Computed properties of SnGa2GeP4 (Fmm2)

SnGa2GeP4 was built from SnIn2GeP4 (Fmm2) by replacing In by Ga.

We optimised the atoms and lattice with plane-wave r2SCAN in VASP, keeping the symmetry. For comparison we relaxed it with PBEsol (VASP) and rMS-RPBEl (VASP).

Computing times, on virtual CPUs of a shared Intel Xeon server
Method | k-points | One run
r2SCAN (VASP) | 7×7×7 | 5.4 min on 2 CPUs
PBEsol (VASP) | 7×7×7 | 4.1 min on 1 CPU
LAK (VASP) | 7×7×7 | 12 min on 2 CPUs
rMS-RPBEl (VASP) | 7×7×7 | 3.3 min on 4 CPUs
HSE06 (VASP) | 6×6×6 | 36 min on 16 CPUs
One run is the wall time to compute the 8-atom cell from scratch, at fixed geometry with those k-points, plus any analysis of its bands, orbitals and charges, which differs between methods. HSE06 (VASP) takes its exact exchange from every second k-point along each axis.

The formation energy's elemental references include orthorhombic P. rMS-RPBEl is a regularised meta-GGA “made simple”, meant for molecules on metals. The density of states is a broadened average over interpolated bands, and can be 20% or more from the value at the Fermi level itself.

data_SnGa2GeP4
_symmetry_space_group_name_H-M 'Fmm2'
_symmetry_Int_Tables_number 42
_cell_length_a 7.687
_cell_length_b 9.074
_cell_length_c 9.811
_cell_angle_alpha 90
_cell_angle_beta 90
_cell_angle_gamma 90
loop_
_atom_site_label
_atom_site_fract_x
_atom_site_fract_y
_atom_site_fract_z
P1 0 0.2693 0.1392
P2 0.2609 0 0.3954
Ge1 0 0 0.7463
Ga1 0.25 0.25 0.4976
Sn1 0 0 0.2285

Formation energy (eV/atom): r2SCAN gives −0.110, PBEsol gives −0.082, rMS-RPBEl gives −0.039
Volume per atom (Å³): r2SCAN gives 21.39, PBEsol gives 20.83, rMS-RPBEl gives 21.69
Density of states at E_F (states/eV per atom): r2SCAN gives 0.24, PBEsol gives 0.25, rMS-RPBEl gives 0.24

It has no band gap in r2SCAN. It has none in HSE06 either. The machine-learned potential SevenNet-l3i5 has no result, as it relaxes the parent to another structure.